Crystal record: Sc2GaIn3N6 (C2/m)

This crystal was derived from ScInN2 (R-3m; itself made from ScN by substitution) by replacing 33.3% of the Sc by Ga in an ordered pattern.

PBEsol: plane-wave DFT (VASP), gave the structure
G0W0@PBE: many-body GW (VASP), at the PBEsol geometry
PET-OMAD-S+D3(BJ): machine-learned potential, relaxed for itself

Computing times, on virtual CPUs of a shared Intel Xeon server
Method | k-points | One run
PBEsol (VASP) | 5×5×5 | 4.2 min on 1 CPU
LAK (VASP) | 5×5×5 | 7.9 min on 2 CPUs
PBEsol0 (VASP) | 3×3×3 | 8.6 min on 12 CPUs
G0W0@PBE (VASP) | 2×2×2 | 12 min on 16 CPUs
PET-OMAD-S+D3(BJ) | n/a | under 1 s on 1 CPU
One run is the wall time to compute the 12-atom cell from scratch, at fixed geometry with those k-points, plus any analysis of its bands, orbitals and charges, which differs between methods.

The G0W0@PBE gap is rough, as its k-mesh is coarse.

The crystal is monoclinic (C2/m). Its primitive cell in extended XYZ format, in Å:
12
Lattice="-1.5965 0.9218 5.2012 4.813 -2.7788 0.0097 4.8178 2.7871 0.0049" pbc="T T T"
N 1.647 0.95 1.369
N 4.774 0.956 1.405
N 8.029 0.889 1.379
N 4.785 2.762 3.842
N 3.215 0.044 3.842
N 6.47 -0.023 3.816
Ga 3.216 1.856 2.605
Sc 6.426 1.858 2.61
Sc 4.819 -0.925 2.61
In 4.807 2.768 0.005
In 3.221 0.022 0.005
In 6.421 0.006 0.01

Property | PBEsol | G0W0@PBE | PET-OMAD-S+D3(BJ)
Band gap (eV) | 1.62 | 2.27 | n/a
Formation energy (eV/atom) | −0.607 | n/a | −0.718
Volume per atom (Å³) | 11.62 | n/a | 11.34
Mean static permittivity | 50.9 | n/a | n/a
Bulk modulus (GPa) | 195 | n/a | 205

In PBEsol the gap is indirect; the valence edge is mainly N p. The hybrid PBEsol0 in the program VASP disagrees on the band gap, giving 3.40 eV.

At 0 K, PBEsol finds no imaginary vibration at the zone centre. Its PBEsol energy of mixing from ScInN2 and GaInN2 in the R-3m structure is +11 meV/atom.